Crystal record: TiTa2Se4 (C2/m)

The starting structure is a calculated one from the Alexandria database (agm003462715).

How was it computed?
Structure relaxed by r2SCAN in the program VASP. Also run on that structure: the hybrid HSE06 (VASP). Relaxed separately: PBEsol (VASP) and the machine-learned potential PET-OMat-S.

Computing times, on virtual CPUs of a shared AMD EPYC server
Method | k-points | One run
r2SCAN (VASP) | 12×7×12 | not given
r2SCAN (GPAW) | 12×7×12 | 53 min on 8 CPUs
PBEsol (VASP) | 12×7×12 | not given
SCAN (VASP) | 12×7×12 | not given
HSE06 (VASP) | 7×4×7 | not given
PET-OMat-S | n/a | under 1 s on 1 CPU
PBEsol+DMFT (w2dynamics) | 10×6×10 | not given
One run is the wall time to compute the 7-atom cell from scratch, at fixed geometry with those k-points, plus any analysis of its bands, orbitals and charges, which differs between methods. DMFT's k-points and times are for primitive cells, which can have fewer atoms, and one run covers its bands and all the iterations of its loop.

r2SCAN tends to overstate a metal's moments. The density of states is a broadened average over interpolated bands, and can be 20% or more from the value at the Fermi level itself. The spins were started parallel, and another order may lie lower.

Where are the atoms?
Monoclinic, C2/m (No. 12), with a = 14.048 Å, b = 3.471 Å, c = 6.319 Å, β = 114.7°
Ti 2a (0, 0, 0)
Se 4i (0.1029, 0, 0.449), 4i (0.3600, 0, 0.021)
Ta 4i (0.2560, 0, 0.324)

What does the calculation predict?
Property | r2SCAN | HSE06 | PBEsol | PET-OMat-S
Formation energy (eV/atom) | −1.022 | n/a | −0.916 | −0.873
Spin moment per atom (μB) | 0.19 | 0.28 | 0.14 | n/a
Volume per atom (Å³) | 20.00 | n/a | 19.10 | 19.77
Bulk modulus (GPa) | n/a | n/a | n/a | 90
Density of states at E_F (states/eV per atom) | 0.49 | n/a | 0.55 | n/a

It has no band gap in r2SCAN, and the states at the Fermi level are mainly Ti d and Ta d. Dynamical mean-field theory (PBEsol+DMFT in w2dynamics; U = 3.7 eV and J = 0.57 eV on Ti d; a static U of 3 eV on Se p) describes the paramagnet at 600 K. Such results depend on U and J, and some true Mott insulators stay metals. The paramagnet is a metal whose quasiparticles are damped, so its mass enhancement is rough. It has a mass enhancement of 1.9 and unscreened d moments of up to 1.0 μB.

What is known of its stability?
At 0 K, PET-OMat-S finds no imaginary vibration in a supercell of 56 atoms.